Relaxed structures: Zr4TiIn5

Films of Zr4TiIn5 with (110) faces were cut to different thicknesses. Each has the bulk's composition, and bare surfaces. The in-plane lattice was held at the bulk's, and all atoms relaxed.

The (110) surface of Zr4TiIn5 (P4/mmm), 4.4 Å film, relaxed in r2SCAN:
20
Lattice="22.0061 0 0 0 4.4026 0 0 0 15.1808" pbc="T T F"
In 2.103 0 6.455
In 6.555 0 6.457
In 11.003 0 6.472
In 15.451 0 6.457
In 19.903 0 6.455
Zr 4.343 2.201 6.513
Zr 8.774 2.201 6.513
Zr 13.232 2.201 6.513
Zr 17.663 2.201 6.513
Ti 0 2.201 6.694
Ti 0 0 8.486
Zr 4.343 0 8.668
Zr 8.774 0 8.668
Zr 13.232 0 8.668
Zr 17.663 0 8.668
In 2.103 2.201 8.726
In 6.555 2.201 8.724
In 11.003 2.201 8.708
In 15.451 2.201 8.724
In 19.903 2.201 8.726

The (110) surface of Zr4TiIn5 (P4/mmm), 4.4 Å film, relaxed in PBEsol:
20
Lattice="21.74 0 0 0 4.3617 0 0 0 15.1808" pbc="T T F"
In 2.078 0 6.454
In 6.476 0 6.461
In 10.87 0 6.469
In 15.264 0 6.461
In 19.661 0 6.454
Zr 4.287 2.181 6.527
Zr 8.672 2.181 6.527
Zr 13.068 2.181 6.527
Zr 17.453 2.181 6.527
Ti 0 2.181 6.701
Ti 0 0 8.48
Zr 4.287 0 8.654
Zr 8.672 0 8.654
Zr 13.068 0 8.654
Zr 17.453 0 8.654
In 2.078 2.181 8.727
In 6.476 2.181 8.72
In 10.87 2.181 8.711
In 15.264 2.181 8.72
In 19.661 2.181 8.727

The (110) surface of Zr4TiIn5 (P4/mmm), 6.5 Å film, relaxed in r2SCAN:
30
Lattice="22.0061 0 0 0 4.4026 0 0 0 17.3616" pbc="T T F"
In 6.553 0 6.343
In 15.453 0 6.343
In 2.077 0 6.43
In 11.003 0 6.401
In 19.929 0 6.43
Zr 4.335 2.201 6.504
Zr 8.777 2.201 6.513
Zr 13.229 2.201 6.513
Zr 17.671 2.201 6.504
Ti 0 2.201 6.777
Ti 0 0 8.681
Zr 4.389 0 8.681
Zr 8.725 0 8.681
Zr 13.281 0 8.681
Zr 17.617 0 8.681
In 2.15 2.201 8.681
In 6.557 2.201 8.681
In 11.003 2.201 8.681
In 15.449 2.201 8.681
In 19.857 2.201 8.681
Ti 0 2.201 10.584
Zr 8.777 2.201 10.849
Zr 13.229 2.201 10.849
In 2.077 0 10.932
In 19.929 0 10.932
Zr 4.335 2.201 10.858
Zr 17.671 2.201 10.858
In 6.553 0 11.019
In 11.003 0 10.96
In 15.453 0 11.019

The (110) surface of Zr4TiIn5 (P4/mmm), 6.5 Å film, relaxed in PBEsol:
30
Lattice="21.74 0 0 0 4.3617 0 0 0 17.3616" pbc="T T F"
In 2.05 0 6.447
In 6.474 0 6.372
In 10.87 0 6.417
In 15.265 0 6.372
In 19.69 0 6.447
Zr 4.281 2.181 6.542
Zr 17.459 2.181 6.542
Zr 8.672 2.181 6.551
Zr 13.068 2.181 6.551
Ti 0 2.181 6.796
Ti 0 0 8.681
Zr 4.324 0 8.681
Zr 8.633 0 8.681
Zr 13.107 0 8.681
Zr 17.416 0 8.681
In 2.123 2.181 8.681
In 6.477 2.181 8.681
In 10.87 2.181 8.681
In 15.263 2.181 8.681
In 19.617 2.181 8.681
Ti 0 2.181 10.565
Zr 4.281 2.181 10.82
Zr 8.672 2.181 10.81
Zr 13.068 2.181 10.81
Zr 17.459 2.181 10.82
In 2.05 0 10.914
In 10.87 0 10.944
In 19.69 0 10.914
In 6.474 0 10.99
In 15.265 0 10.99

The (110) surface of Zr4TiIn5 (P4/mmm), 8.7 Å film, relaxed in r2SCAN:
40
Lattice="22.0061 0 0 0 4.4026 0 0 0 19.5424" pbc="T T F"
In 6.553 0 6.319
In 15.453 0 6.319
In 11.003 0 6.357
In 2.056 0 6.458
In 19.95 0 6.458
Zr 4.313 2.201 6.497
Zr 8.791 2.201 6.467
Zr 13.215 2.201 6.467
Zr 17.693 2.201 6.497
Ti 0 2.201 6.802
In 6.574 2.201 8.59
In 11.003 2.201 8.626
In 15.433 2.201 8.59
Zr 4.392 0 8.68
Zr 8.758 0 8.669
Zr 13.249 0 8.669
Zr 17.614 0 8.68
In 2.132 2.201 8.683
In 19.874 2.201 8.683
Ti 0 0 8.752
Ti 0 2.201 10.79
In 2.132 0 10.859
In 11.003 0 10.916
In 19.874 0 10.859
Zr 4.392 2.201 10.863
Zr 8.758 2.201 10.873
Zr 13.249 2.201 10.873
Zr 17.614 2.201 10.863
In 6.574 0 10.953
In 15.433 0 10.953
Ti 0 0 12.74
Zr 4.313 0 13.046
Zr 17.693 0 13.046
Zr 8.791 0 13.076
Zr 13.215 0 13.076
In 2.056 2.201 13.085
In 19.95 2.201 13.085
In 6.553 2.201 13.223
In 11.003 2.201 13.185
In 15.453 2.201 13.223

The (110) surface of Zr4TiIn5 (P4/mmm), 8.7 Å film, relaxed in PBEsol:
40
Lattice="21.74 0 0 0 4.3617 0 0 0 19.5424" pbc="T T F"
In 6.474 0 6.35
In 10.87 0 6.386
In 15.266 0 6.35
In 2.031 0 6.484
In 19.709 0 6.484
Zr 4.261 2.181 6.538
Zr 8.684 2.181 6.509
Zr 13.056 2.181 6.509
Zr 17.479 2.181 6.538
Ti 0 2.181 6.828
In 6.494 2.181 8.609
In 10.87 2.181 8.641
In 15.246 2.181 8.609
Zr 4.337 0 8.692
Zr 8.655 0 8.682
Zr 13.085 0 8.682
Zr 17.403 0 8.692
In 2.108 2.181 8.698
In 19.632 2.181 8.698
Ti 0 0 8.765
In 2.108 0 10.845
In 19.632 0 10.845
Ti 0 2.181 10.777
In 6.494 0 10.934
In 10.87 0 10.902
In 15.246 0 10.934
Zr 4.337 2.181 10.85
Zr 8.655 2.181 10.861
Zr 13.085 2.181 10.861
Zr 17.403 2.181 10.85
Ti 0 0 12.714
Zr 4.261 0 13.004
Zr 8.684 0 13.033
Zr 13.056 0 13.033
Zr 17.479 0 13.004
In 2.031 2.181 13.058
In 19.709 2.181 13.058
In 6.474 2.181 13.192
In 10.87 2.181 13.157
In 15.266 2.181 13.192
